Relaxed structures: CuAg2C3N3S3

Biaxial strain was applied to CuAg2C3N3S3 in the (001) plane. Positive strain is tensile. Indices refer to the conventional cell of the ordered crystal (Cm). The atoms and the rest of the lattice relaxed, so that the only stress is the imposed one.

CuAg2C3N3S3 (Cm), relaxed in r2SCAN (our DFT code):
{"group": "Cm", "cell": {"a": 7.083, "b": 12.265, "c": 6.064, "beta": 110.78}, "sites": [["Ag", "4b", 0.1797, 0.1611, 0.007], ["C", "2a", 0.4965, 0, 0.4678], ["C", "4b", 0.4656, 0.3449, 0.4177], ["Cu", "2a", 0.1632, 0.5, 0.0071], ["N", "2a", 0.0522, 0.5, 0.6733], ["N", "4b", 0.0421, 0.155, 0.622], ["S", "2a", 0.4153, 0, 0.1754], ["S", "4b", 0.3605, 0.3453, 0.1262]]}

CuAg2C3N3S3 (Cm), relaxed in BEEF-vdW (VASP):
{"group": "Cm", "cell": {"a": 7.282, "b": 12.652, "c": 6.148, "beta": 111.03}, "sites": [["Ag", "4b", 0.1858, 0.1647, 0.0113], ["C", "2a", 0.4975, 0, 0.4624], ["C", "4b", 0.4617, 0.3456, 0.4181], ["Cu", "2a", 0.1661, 0.5, 0.0048], ["N", "2a", 0.0535, 0.5, 0.667], ["N", "4b", 0.0339, 0.1545, 0.622], ["S", "2a", 0.4159, 0, 0.1734], ["S", "4b", 0.3637, 0.3467, 0.1294]]}

CuAg2C3N3S3 (Cm), relaxed in HSE12s (VASP):
{"group": "Cm", "cell": {"a": 7.281, "b": 12.617, "c": 6.113, "beta": 112.19}, "sites": [["Ag", "4b", 0.1544, 0.1637, 0.9842], ["C", "2a", 0.3358, 0.5, 0.5427], ["C", "4b", 0.3685, 0.1557, 0.5798], ["Cu", "2a", 0.1661, 0.5, 0.9937], ["N", "2a", 0.2784, 0.5, 0.3386], ["N", "4b", 0.2954, 0.156, 0.3761], ["S", "2a", 0.4209, 0.5, 0.834], ["S", "4b", 0.4695, 0.1555, 0.8708]]}

CuAg2C3N3S3 (Cm), relaxed in LDA (CP2K):
{"group": "Cm", "cell": {"a": 6.863, "b": 11.831, "c": 5.997, "beta": 111.0}, "sites": [["Ag", "4b", 0.1607, 0.1605, 0.9978], ["C", "2a", 0.3391, 0.5, 0.5337], ["C", "4b", 0.3641, 0.1559, 0.5809], ["Cu", "2a", 0.1709, 0.5, 0.9923], ["N", "2a", 0.2824, 0.5, 0.3246], ["N", "4b", 0.2847, 0.1548, 0.3729], ["S", "2a", 0.4215, 0.5, 0.8282], ["S", "4b", 0.472, 0.1568, 0.8743]]}

CuAg2C3N3S3 (Cm), +1.2% biaxial strain in the (001) plane, relaxed in r2SCAN (our DFT code):
{"group": "Cm", "cell": {"a": 7.173, "b": 12.403, "c": 6.048, "beta": 111.19}, "sites": [["Ag", "4b", 0.1819, 0.1625, 0.0125], ["C", "2a", 0.4981, 0, 0.4632], ["C", "4b", 0.4639, 0.3455, 0.4187], ["Cu", "2a", 0.1644, 0.5, 0.006], ["N", "2a", 0.0546, 0.5, 0.6698], ["N", "4b", 0.039, 0.1545, 0.6243], ["S", "2a", 0.4152, 0, 0.169], ["S", "4b", 0.3606, 0.346, 0.1252]]}

CuAg2C3N3S3 (Cm), +1.2% biaxial strain in the (001) plane, relaxed in PBEsol (our DFT code):
{"group": "Cm", "cell": {"a": 7.07, "b": 12.218, "c": 6.024, "beta": 111.58}, "sites": [["Ag", "4b", 0.1776, 0.1625, 0.0108], ["C", "2a", 0.4975, 0, 0.4607], ["C", "4b", 0.4661, 0.3444, 0.4207], ["Cu", "2a", 0.1639, 0.5, 0.0049], ["N", "2a", 0.0555, 0.5, 0.6699], ["N", "4b", 0.0425, 0.1557, 0.629], ["S", "2a", 0.4118, 0, 0.1636], ["S", "4b", 0.3611, 0.3447, 0.1246]]}

CuAg2C3N3S3 (Cm), +1.2% biaxial strain in the (001) plane, relaxed in BEEF-vdW (VASP):
{"group": "Cm", "cell": {"a": 7.374, "b": 12.799, "c": 6.126, "beta": 111.34}, "sites": [["Ag", "4b", 0.1893, 0.1663, 0.0157], ["C", "2a", 0.4989, 0, 0.458], ["C", "4b", 0.4596, 0.3466, 0.4194], ["Cu", "2a", 0.1672, 0.5, 0.0037], ["N", "2a", 0.0558, 0.5, 0.6637], ["N", "4b", 0.03, 0.1535, 0.6245], ["S", "2a", 0.4157, 0, 0.1671], ["S", "4b", 0.3639, 0.3474, 0.1288]]}

CuAg2C3N3S3 (Cm), +1.2% biaxial strain in the (001) plane, relaxed in HSE06 (our DFT code):
{"group": "Cm", "cell": {"a": 7.349, "b": 12.708, "c": 6.101, "beta": 112.33}, "sites": [["Ag", "4b", 0.1804, 0.1642, 0.0184], ["C", "2a", 0.499, 0, 0.4567], ["C", "4b", 0.464, 0.3448, 0.4209], ["Cu", "2a", 0.1671, 0.5, 0.0056], ["N", "2a", 0.0565, 0.5, 0.6617], ["N", "4b", 0.037, 0.1556, 0.6254], ["S", "2a", 0.4128, 0, 0.162], ["S", "4b", 0.3624, 0.3452, 0.1268]]}

CuAg2C3N3S3 (Cm), +1.2% biaxial strain in the (001) plane, relaxed in HSE12s (VASP):
{"group": "Cm", "cell": {"a": 7.368, "b": 12.77, "c": 6.108, "beta": 112.62}, "sites": [["Ag", "4b", 0.1532, 0.1643, 0.9807], ["C", "2a", 0.3351, 0.5, 0.5449], ["C", "4b", 0.3692, 0.1555, 0.5797], ["Cu", "2a", 0.1655, 0.5, 0.9933], ["N", "2a", 0.2773, 0.5, 0.34], ["N", "4b", 0.2964, 0.1559, 0.3751], ["S", "2a", 0.4214, 0.5, 0.8375], ["S", "4b", 0.47, 0.1552, 0.872]]}

CuAg2C3N3S3 (Cm), +1.2% biaxial strain in the (001) plane, relaxed in LDA (CP2K):
{"group": "Cm", "cell": {"a": 6.942, "b": 11.978, "c": 5.98, "beta": 111.38}, "sites": [["Ag", "4b", 0.1749, 0.1619, 0.0075], ["C", "2a", 0.496, 0, 0.462], ["C", "4b", 0.4675, 0.3446, 0.42], ["Cu", "2a", 0.1637, 0.5, 0.0069], ["N", "2a", 0.0537, 0.5, 0.6723], ["N", "4b", 0.0455, 0.1543, 0.6293], ["S", "2a", 0.4113, 0, 0.1656], ["S", "4b", 0.3613, 0.3439, 0.1245]]}

CuAg2C3N3S3 (Cm), +2.4% biaxial strain in the (001) plane, relaxed in r2SCAN (our DFT code):
{"group": "Cm", "cell": {"a": 7.258, "b": 12.55, "c": 6.031, "beta": 111.53}, "sites": [["Ag", "4b", 0.1843, 0.1639, 0.0169], ["C", "2a", 0.499, 0, 0.4596], ["C", "4b", 0.4625, 0.3461, 0.4193], ["Cu", "2a", 0.1653, 0.5, 0.0056], ["N", "2a", 0.0563, 0.5, 0.6673], ["N", "4b", 0.0368, 0.154, 0.6261], ["S", "2a", 0.4147, 0, 0.1637], ["S", "4b", 0.3603, 0.3466, 0.1241]]}

CuAg2C3N3S3 (Cm), +2.4% biaxial strain in the (001) plane, relaxed in PBEsol (our DFT code):
{"group": "Cm", "cell": {"a": 7.154, "b": 12.363, "c": 6.009, "beta": 111.88}, "sites": [["Ag", "4b", 0.1797, 0.1635, 0.0146], ["C", "2a", 0.4981, 0, 0.458], ["C", "4b", 0.4649, 0.3447, 0.421], ["Cu", "2a", 0.1648, 0.5, 0.0052], ["N", "2a", 0.0568, 0.5, 0.6682], ["N", "4b", 0.0408, 0.1555, 0.6303], ["S", "2a", 0.4113, 0, 0.1595], ["S", "4b", 0.3606, 0.3452, 0.1233]]}

CuAg2C3N3S3 (Cm), +2.4% biaxial strain in the (001) plane, relaxed in BEEF-vdW (VASP):
{"group": "Cm", "cell": {"a": 7.462, "b": 12.951, "c": 6.104, "beta": 111.58}, "sites": [["Ag", "4b", 0.1933, 0.1677, 0.019], ["C", "2a", 0.4997, 0, 0.4542], ["C", "4b", 0.4572, 0.3473, 0.4205], ["Cu", "2a", 0.1696, 0.5, 0.0031], ["N", "2a", 0.0575, 0.5, 0.6611], ["N", "4b", 0.0261, 0.1525, 0.6269], ["S", "2a", 0.4156, 0, 0.1618], ["S", "4b", 0.3637, 0.348, 0.1282]]}

CuAg2C3N3S3 (Cm), +2.4% biaxial strain in the (001) plane, relaxed in HSE06 (our DFT code):
{"group": "Cm", "cell": {"a": 7.436, "b": 12.859, "c": 6.089, "beta": 112.61}, "sites": [["Ag", "4b", 0.1825, 0.165, 0.0213], ["C", "2a", 0.4995, 0, 0.4546], ["C", "4b", 0.4629, 0.3451, 0.4212], ["Cu", "2a", 0.168, 0.5, 0.006], ["N", "2a", 0.0576, 0.5, 0.6604], ["N", "4b", 0.0357, 0.1554, 0.6266], ["S", "2a", 0.4123, 0, 0.1586], ["S", "4b", 0.3618, 0.3456, 0.1258]]}

CuAg2C3N3S3 (Cm), +2.4% biaxial strain in the (001) plane, relaxed in HSE12s (VASP):
{"group": "Cm", "cell": {"a": 7.456, "b": 12.921, "c": 6.095, "beta": 112.89}, "sites": [["Ag", "4b", 0.1514, 0.165, 0.9777], ["C", "2a", 0.3348, 0.5, 0.5471], ["C", "4b", 0.3701, 0.1553, 0.5795], ["Cu", "2a", 0.1645, 0.5, 0.9928], ["N", "2a", 0.2763, 0.5, 0.3413], ["N", "4b", 0.2976, 0.1557, 0.374], ["S", "2a", 0.4219, 0.5, 0.841], ["S", "4b", 0.4705, 0.1549, 0.8731]]}

CuAg2C3N3S3 (Cm), +2.4% biaxial strain in the (001) plane, relaxed in LDA (CP2K):
{"group": "Cm", "cell": {"a": 7.025, "b": 12.12, "c": 5.962, "beta": 111.71}, "sites": [["Ag", "4b", 0.1561, 0.163, 0.9879], ["C", "2a", 0.3361, 0.5, 0.5416], ["C", "4b", 0.3674, 0.1549, 0.5793], ["Cu", "2a", 0.1684, 0.5, 0.9935], ["N", "2a", 0.2774, 0.5, 0.3303], ["N", "4b", 0.2906, 0.1539, 0.3689], ["S", "2a", 0.4225, 0.5, 0.8398], ["S", "4b", 0.4722, 0.1555, 0.8767]]}

CuAg2C3N3S3 (Cm), +3.6% biaxial strain in the (001) plane, relaxed in r2SCAN (our DFT code):
{"group": "Cm", "cell": {"a": 7.343, "b": 12.697, "c": 6.015, "beta": 111.83}, "sites": [["Ag", "4b", 0.1869, 0.1651, 0.0206], ["C", "2a", 0.4997, 0, 0.4565], ["C", "4b", 0.4612, 0.3467, 0.4199], ["Cu", "2a", 0.1662, 0.5, 0.0055], ["N", "2a", 0.0578, 0.5, 0.6652], ["N", "4b", 0.0348, 0.1533, 0.6278], ["S", "2a", 0.4142, 0, 0.1591], ["S", "4b", 0.3598, 0.3472, 0.1232]]}

CuAg2C3N3S3 (Cm), +3.6% biaxial strain in the (001) plane, relaxed in PBEsol (our DFT code):
{"group": "Cm", "cell": {"a": 7.238, "b": 12.508, "c": 5.992, "beta": 112.12}, "sites": [["Ag", "4b", 0.1824, 0.1645, 0.0177], ["C", "2a", 0.4987, 0, 0.4557], ["C", "4b", 0.4636, 0.3451, 0.4213], ["Cu", "2a", 0.1656, 0.5, 0.0055], ["N", "2a", 0.0581, 0.5, 0.6669], ["N", "4b", 0.0389, 0.1551, 0.6316], ["S", "2a", 0.4109, 0, 0.1557], ["S", "4b", 0.3601, 0.3457, 0.1221]]}

CuAg2C3N3S3 (Cm), +3.6% biaxial strain in the (001) plane, relaxed in BEEF-vdW (VASP):
{"group": "Cm", "cell": {"a": 7.549, "b": 13.103, "c": 6.084, "beta": 111.84}, "sites": [["Ag", "4b", 0.1978, 0.1692, 0.0211], ["C", "2a", 0, 0.5, 0.4512], ["C", "4b", 0.4552, 0.3481, 0.4216], ["Cu", "2a", 0.1709, 0.5, 0.0029], ["N", "2a", 0.0585, 0.5, 0.6591], ["N", "4b", 0.0233, 0.1516, 0.6291], ["S", "2a", 0.4151, 0, 0.1572], ["S", "4b", 0.363, 0.3488, 0.1277]]}

CuAg2C3N3S3 (Cm), +3.6% biaxial strain in the (001) plane, relaxed in HSE06 (our DFT code):
{"group": "Cm", "cell": {"a": 7.523, "b": 13.01, "c": 6.075, "beta": 112.83}, "sites": [["Ag", "4b", 0.148, 0.1659, 0.9765], ["C", "2a", 0.3337, 0.5, 0.5473], ["C", "4b", 0.3716, 0.1547, 0.5785], ["Cu", "2a", 0.1648, 0.5, 0.9935], ["N", "2a", 0.275, 0.5, 0.3407], ["N", "4b", 0.2991, 0.1552, 0.3723], ["S", "2a", 0.4215, 0.5, 0.8445], ["S", "4b", 0.4723, 0.154, 0.8751]]}

CuAg2C3N3S3 (Cm), +3.6% biaxial strain in the (001) plane, relaxed in HSE12s (VASP):
{"group": "Cm", "cell": {"a": 7.543, "b": 13.073, "c": 6.08, "beta": 113.13}, "sites": [["Ag", "4b", 0.1843, 0.1658, 0.0249], ["C", "2a", 0.4988, 0, 0.4509], ["C", "4b", 0.462, 0.3449, 0.4208], ["Cu", "2a", 0.17, 0.5, 0.0076], ["N", "2a", 0.0578, 0.5, 0.6576], ["N", "4b", 0.0342, 0.1556, 0.6272], ["S", "2a", 0.411, 0, 0.1558], ["S", "4b", 0.3622, 0.3453, 0.1259]]}

CuAg2C3N3S3 (Cm), +3.6% biaxial strain in the (001) plane, relaxed in LDA (CP2K):
{"group": "Cm", "cell": {"a": 7.107, "b": 12.262, "c": 5.945, "beta": 111.97}, "sites": [["Ag", "4b", 0.1796, 0.1639, 0.016], ["C", "2a", 0.4982, 0, 0.4555], ["C", "4b", 0.4644, 0.3455, 0.4211], ["Cu", "2a", 0.1662, 0.5, 0.0065], ["N", "2a", 0.0579, 0.5, 0.6679], ["N", "4b", 0.0403, 0.1535, 0.6327], ["S", "2a", 0.4104, 0, 0.1557], ["S", "4b", 0.3608, 0.3449, 0.1221]]}

CuAg2C3N3S3 (Cm), +3.6% biaxial strain in the (001) plane, other dimensions held, relaxed in r2SCAN (our DFT code):
{"group": "Cm", "cell": {"a": 7.343, "b": 12.697, "c": 6.095, "beta": 111.51}, "sites": [["Ag", "4b", 0.1825, 0.1632, 0.0139], ["C", "2a", 0.0005, 0.5, 0.4616], ["C", "4b", 0.4622, 0.3458, 0.4194], ["Cu", "2a", 0.166, 0.5, 0.004], ["N", "2a", 0.0577, 0.5, 0.6673], ["N", "4b", 0.0363, 0.1545, 0.6241], ["S", "2a", 0.4166, 0, 0.168], ["S", "4b", 0.3602, 0.3466, 0.1268]]}

CuAg2C3N3S3 (Cm), +3.6% biaxial strain in the (001) plane, other dimensions held, relaxed in PBEsol (our DFT code):
{"group": "Cm", "cell": {"a": 7.238, "b": 12.508, "c": 6.07, "beta": 111.96}, "sites": [["Ag", "4b", 0.1786, 0.1632, 0.0121], ["C", "2a", 0.4995, 0, 0.4593], ["C", "4b", 0.4645, 0.3446, 0.4213], ["Cu", "2a", 0.1653, 0.5, 0.0033], ["N", "2a", 0.0581, 0.5, 0.6677], ["N", "4b", 0.0395, 0.1559, 0.6289], ["S", "2a", 0.413, 0, 0.1627], ["S", "4b", 0.361, 0.3453, 0.1258]]}

CuAg2C3N3S3 (Cm), +3.6% biaxial strain in the (001) plane, other dimensions held, relaxed in BEEF-vdW (VASP):
{"group": "Cm", "cell": {"a": 7.549, "b": 13.103, "c": 6.179, "beta": 111.76}, "sites": [["Ag", "4b", 0.1438, 0.1664, 0.984], ["C", "2a", 0.3329, 0.5, 0.5424], ["C", "4b", 0.3754, 0.1532, 0.5803], ["Cu", "2a", 0.1618, 0.5, 0.9979], ["N", "2a", 0.2754, 0.5, 0.3376], ["N", "4b", 0.3048, 0.1535, 0.3762], ["S", "2a", 0.4161, 0.5, 0.8322], ["S", "4b", 0.4713, 0.1524, 0.8698]]}

CuAg2C3N3S3 (Cm), +3.6% biaxial strain in the (001) plane, other dimensions held, relaxed in HSE06 (our DFT code):
{"group": "Cm", "cell": {"a": 7.523, "b": 13.01, "c": 6.145, "beta": 112.73}, "sites": [["Ag", "4b", 0.1515, 0.1647, 0.9813], ["C", "2a", 0.3334, 0.5, 0.5439], ["C", "4b", 0.3707, 0.1551, 0.5787], ["Cu", "2a", 0.164, 0.5, 0.9953], ["N", "2a", 0.2754, 0.5, 0.3396], ["N", "4b", 0.2983, 0.1558, 0.3749], ["S", "2a", 0.4199, 0.5, 0.8379], ["S", "4b", 0.4716, 0.1543, 0.8721]]}

CuAg2C3N3S3 (Cm), +3.6% biaxial strain in the (001) plane, other dimensions held, relaxed in HSE12s (VASP):
{"group": "Cm", "cell": {"a": 7.543, "b": 13.073, "c": 6.146, "beta": 112.93}, "sites": [["Ag", "4b", 0.1807, 0.1647, 0.0201], ["C", "2a", 0.4991, 0, 0.454], ["C", "4b", 0.4629, 0.3444, 0.4207], ["Cu", "2a", 0.1708, 0.5, 0.0056], ["N", "2a", 0.0578, 0.5, 0.6583], ["N", "4b", 0.0351, 0.1563, 0.6247], ["S", "2a", 0.4123, 0, 0.162], ["S", "4b", 0.3629, 0.345, 0.1292]]}

CuAg2C3N3S3 (Cm), +3.6% biaxial strain in the (001) plane, other dimensions held, relaxed in LDA (CP2K):
{"group": "Cm", "cell": {"a": 7.107, "b": 12.262, "c": 6.023, "beta": 111.65}, "sites": [["Ag", "4b", 0.1571, 0.1627, 0.9904], ["C", "2a", 0.3346, 0.5, 0.5404], ["C", "4b", 0.368, 0.1552, 0.5789], ["Cu", "2a", 0.168, 0.5, 0.9955], ["N", "2a", 0.2755, 0.5, 0.3309], ["N", "4b", 0.292, 0.1549, 0.3704], ["S", "2a", 0.4211, 0.5, 0.8367], ["S", "4b", 0.4717, 0.1554, 0.8739]]}
